Relaxed structures: K7NbAs4

In K7NbAs4, one K atom in 14 (3-fold site) was replaced by Ca, Rb or Sr. All runs used one cell of 24 atoms, in which the atoms and the lattice relaxed.

K7NbAs4 (Pmn21), relaxed in HSE06:
{"group": "Pmn2_1", "cell": {"a": 10.298, "b": 9.183, "c": 8.378}, "sites": [["As", "2a", 0, 0.4114, 0.7922], ["As", "2a", 0, 0.684, 0.1665], ["As", "4b", 0.2017, 0.8062, 0.7757], ["K", "2a", 0, 0.0357, 0.9926], ["K", "2a", 0, 0.3399, 0.2059], ["K", "2a", 0, 0.8934, 0.4782], ["K", "4b", 0.2113, 0.5332, 0.4971], ["K", "4b", 0.2167, 0.1661, 0.6601], ["Nb", "2a", 0, 0.6741, 0.8705]]}

Ca substituting for K (3-fold site) in K7NbAs4 (Pmn21), 1 in 14, spin-polarized, relaxed in HSE06:
24
Lattice="0 0.0875 -8.1395 0 -9.3428 0.0986 -10.5475 0 0" pbc="T T T"
K -7.459 -4.284 -8
K -3.089 -4.284 -8
K -5.274 -0.925 -7.854
Nb 0 -6.164 -7.15
As 0 -3.812 -6.439
As -8.523 -7.397 -6.218
As -2.024 -7.397 -6.218
K -5.274 -6.189 -5.659
As -5.274 -2.965 -5.374
K -8.313 -1.496 -5.257
K -2.235 -1.496 -5.257
Ca 0 -7.767 -4.112
K -8.192 -4.825 -4.001
K -2.355 -4.825 -4.001
K -5.274 -9.138 -3.782
Nb -5.274 -3.117 -2.882
As -5.274 -5.569 -2.264
As -7.326 -1.907 -2.088
As -3.221 -1.907 -2.088
K 0 -3.134 -1.77
As 0 -6.405 -1.517
K -7.615 -7.842 -1.294
K -2.932 -7.842 -1.294
K 0 -0.311 -0.023

Ca substituting for K (3-fold site) in K7NbAs4 (Pmn21), 1 in 14, spin-polarized, relaxed in PBEsol:
24
Lattice="0 0.0783 -8.0305 0 -9.242 0.0878 -10.3679 0 0" pbc="T T T"
K -7.334 -4.239 -7.891
K -3.034 -4.239 -7.891
K -5.184 -0.879 -7.749
Nb 0 -6.122 -7.038
As 0 -3.765 -6.336
As -8.346 -7.362 -6.116
As -2.022 -7.362 -6.116
K -5.184 -6.134 -5.602
As -5.184 -2.945 -5.328
K -8.168 -1.483 -5.218
K -2.2 -1.483 -5.218
Ca 0 -7.722 -4.052
K -8.057 -4.783 -3.945
K -2.311 -4.783 -3.945
K -5.184 -9.03 -3.773
Nb -5.184 -3.069 -2.84
As -5.184 -5.514 -2.228
As -7.244 -1.855 -2.061
As -3.124 -1.855 -2.061
K 0 -3.112 -1.75
As 0 -6.343 -1.508
K -7.469 -7.756 -1.282
K -2.898 -7.756 -1.282
K 0 -0.314 -0.053

Ca substituting for K (3-fold site) in K7NbAs4 (Pmn21), 1 in 14, spin-polarized, relaxed in r2SCAN:
24
Lattice="0 0.0764 -8.0923 0 -9.297 0.0857 -10.4983 0 0" pbc="T T T"
K -7.424 -4.277 -7.949
K -3.074 -4.277 -7.949
K -5.249 -0.861 -7.802
Nb 0 -6.154 -7.109
As 0 -3.792 -6.398
As -8.465 -7.394 -6.175
As -2.033 -7.394 -6.175
K -5.249 -6.167 -5.648
As -5.249 -2.955 -5.361
K -8.268 -1.496 -5.248
K -2.23 -1.496 -5.248
Ca 0 -7.772 -4.087
K -8.158 -4.806 -3.977
K -2.34 -4.806 -3.977
K -5.249 -9.066 -3.792
Nb -5.249 -3.097 -2.862
As -5.249 -5.56 -2.247
As -7.308 -1.883 -2.067
As -3.19 -1.883 -2.067
K 0 -3.109 -1.79
As 0 -6.372 -1.527
K -7.579 -7.815 -1.301
K -2.919 -7.815 -1.301
K 0 -0.345 -0.04

Rb substituting for K (3-fold site) in K7NbAs4 (Pmn21), 1 in 14, relaxed in HSE06:
24
Lattice="0 -0.0154 -8.4286 0 -9.1678 -0.017 -10.3031 0 0" pbc="T T T"
K -7.338 -4.291 -8.43
K -2.965 -4.291 -8.43
K -5.152 -1.013 -8.273
K 0 -0.332 -8.311
Nb 0 -6.17 -7.342
As 0 -3.752 -6.69
As -8.225 -7.385 -6.558
As -2.078 -7.385 -6.558
K -5.152 -6.053 -5.964
As -5.152 -2.902 -5.625
K -8.041 -1.535 -5.596
K -2.262 -1.535 -5.596
K -5.152 -8.827 -4.168
K -8.144 -4.905 -4.201
K -2.159 -4.905 -4.201
Rb 0 -8.422 -3.955
Nb -5.152 -2.985 -3.145
As -5.152 -5.393 -2.482
As -7.23 -1.767 -2.354
As -3.073 -1.767 -2.354
K 0 -3.098 -1.728
As 0 -6.246 -1.391
K -7.382 -7.632 -1.346
K -2.921 -7.632 -1.346

Rb substituting for K (3-fold site) in K7NbAs4 (Pmn21), 1 in 14, relaxed in PBEsol:
24
Lattice="0 -0.0122 -8.2908 0 -9.0812 -0.0135 -10.1701 0 0" pbc="T T T"
K -7.238 -4.242 -8.277
K -2.933 -4.242 -8.277
K 0 -0.324 -8.192
K -5.085 -0.948 -8.126
Nb 0 -6.115 -7.21
As 0 -3.698 -6.567
As -8.095 -7.333 -6.436
As -2.075 -7.333 -6.436
K -5.085 -6.003 -5.874
As -5.085 -2.888 -5.558
K -7.936 -1.516 -5.517
K -2.234 -1.516 -5.517
K -5.085 -8.746 -4.113
K -8.042 -4.861 -4.118
K -2.129 -4.861 -4.118
Rb 0 -8.381 -3.878
Nb -5.085 -2.952 -3.081
As -5.085 -5.36 -2.429
As -7.162 -1.732 -2.303
As -3.008 -1.732 -2.303
K 0 -3.062 -1.707
As 0 -6.176 -1.394
K -7.289 -7.561 -1.337
K -2.881 -7.561 -1.337

Rb substituting for K (3-fold site) in K7NbAs4 (Pmn21), 1 in 14, relaxed in r2SCAN:
24
Lattice="0 -0.0105 -8.3675 0 -9.1491 -0.0116 -10.249 0 0" pbc="T T T"
K -7.284 -4.273 -8.348
K -2.964 -4.273 -8.348
K 0 -0.346 -8.286
K -5.124 -0.918 -8.197
Nb 0 -6.169 -7.282
As 0 -3.742 -6.628
As -8.161 -7.388 -6.499
As -2.088 -7.388 -6.499
K -5.124 -6.035 -5.909
As -5.124 -2.891 -5.604
K -8.005 -1.527 -5.567
K -2.244 -1.527 -5.567
K -5.124 -8.789 -4.166
K -8.113 -4.895 -4.152
K -2.136 -4.895 -4.152
Rb 0 -8.486 -3.91
Nb -5.124 -2.964 -3.116
As -5.124 -5.381 -2.454
As -7.212 -1.744 -2.324
As -3.037 -1.744 -2.324
K 0 -3.097 -1.703
K -7.339 -7.614 -1.351
K -2.91 -7.614 -1.351
As 0 -6.237 -1.399

Sr substituting for K (3-fold site) in K7NbAs4 (Pmn21), 1 in 14, spin-polarized, relaxed in HSE06:
24
Lattice="0 0.0361 -8.2772 0 -9.3241 0.041 -10.5253 0 0" pbc="T T T"
K -7.46 -4.326 -8.208
K -3.065 -4.326 -8.208
K 0 -0.283 -8.216
K -5.263 -1.03 -8.041
Nb 0 -6.19 -7.28
As 0 -3.827 -6.601
As -8.484 -7.415 -6.376
As -2.041 -7.415 -6.376
K -5.263 -6.188 -5.774
As -5.263 -2.982 -5.481
K -8.25 -1.566 -5.405
K -2.276 -1.566 -5.405
Sr 0 -7.947 -4.121
K -8.192 -4.841 -4.111
K -2.333 -4.841 -4.111
K -5.263 -9.108 -3.932
Nb -5.263 -3.108 -2.982
As -5.263 -5.552 -2.349
As -7.315 -1.89 -2.187
As -3.21 -1.89 -2.187
K 0 -3.102 -1.825
As 0 -6.376 -1.502
K -7.562 -7.814 -1.296
K -2.963 -7.814 -1.296

Sr substituting for K (3-fold site) in K7NbAs4 (Pmn21), 1 in 14, spin-polarized, relaxed in PBEsol:
24
Lattice="0 0.0168 -8.1494 0 -9.227 0.0191 -10.3142 0 0" pbc="T T T"
K -7.313 -4.285 -8.084
K -3.002 -4.285 -8.084
K 0 -0.304 -8.122
K -5.157 -0.985 -7.93
Nb 0 -6.167 -7.146
As 0 -3.793 -6.487
As -8.28 -7.403 -6.248
As -2.035 -7.403 -6.248
K -5.157 -6.134 -5.708
As -5.157 -2.971 -5.434
K -8.076 -1.566 -5.38
K -2.238 -1.566 -5.38
K -5.157 -8.995 -3.952
Sr 0 -7.983 -4.034
K -8.049 -4.817 -4.042
K -2.265 -4.817 -4.042
Nb -5.157 -3.045 -2.945
As -5.157 -5.476 -2.307
As -7.225 -1.818 -2.174
As -3.089 -1.818 -2.174
K 0 -3.097 -1.789
As 0 -6.325 -1.494
K -7.385 -7.721 -1.283
K -2.929 -7.721 -1.283

Sr substituting for K (3-fold site) in K7NbAs4 (Pmn21), 1 in 14, spin-polarized, relaxed in r2SCAN:
24
Lattice="0 0.0192 -8.2277 0 -9.2749 0.0219 -10.4624 0 0" pbc="T T T"
K -7.413 -4.316 -8.156
K -3.05 -4.316 -8.156
K 0 -0.338 -8.192
K -5.231 -0.962 -7.991
Nb 0 -6.192 -7.237
As 0 -3.817 -6.562
As -8.411 -7.422 -6.331
As -2.051 -7.422 -6.331
K -5.231 -6.164 -5.757
As -5.231 -2.972 -5.473
K -8.198 -1.57 -5.403
K -2.265 -1.57 -5.403
Sr 0 -7.987 -4.088
K -8.156 -4.826 -4.087
K -2.307 -4.826 -4.087
K -5.231 -9.03 -3.962
Nb -5.231 -3.078 -2.967
As -5.231 -5.53 -2.332
As -7.294 -1.853 -2.174
As -3.169 -1.853 -2.174
K 0 -3.087 -1.837
As 0 -6.349 -1.513
K -7.509 -7.777 -1.302
K -2.953 -7.777 -1.302
